Relaxed structures: SiO2

One point defect at a time was put into SiO2: O vacancy; Si vacancy; Li interstitial. The perfect cell has 24 atoms. Its lattice was held, and the atoms relaxed.

A neutral Li interstitial in SiO2 (P42/mnm), 24-atom cell, relaxed in PBEsol (VASP):
{"group": "C2/m", "cell": {"a": 8.388, "b": 10.734, "c": 5.931, "beta": 135.0}, "sites": [["Li", "2c", 0, 0, 0.5], ["O", "4i", 0.2202, 0.5, 0.2774], ["O", "4i", 0.2466, 0, 0.3042], ["O", "8j", 0.0541, 0.3722, 0.7897], ["O", "8j", 0.0545, 0.1217, 0.7924], ["O", "8j", 0.2388, 0.2504, 0.2928], ["Si", "4e", 0.25, 0.25, 0], ["Si", "4i", 0.2347, 0.5, 0.9678], ["Si", "8j", 0.2436, 0.3731, 0.496]]}
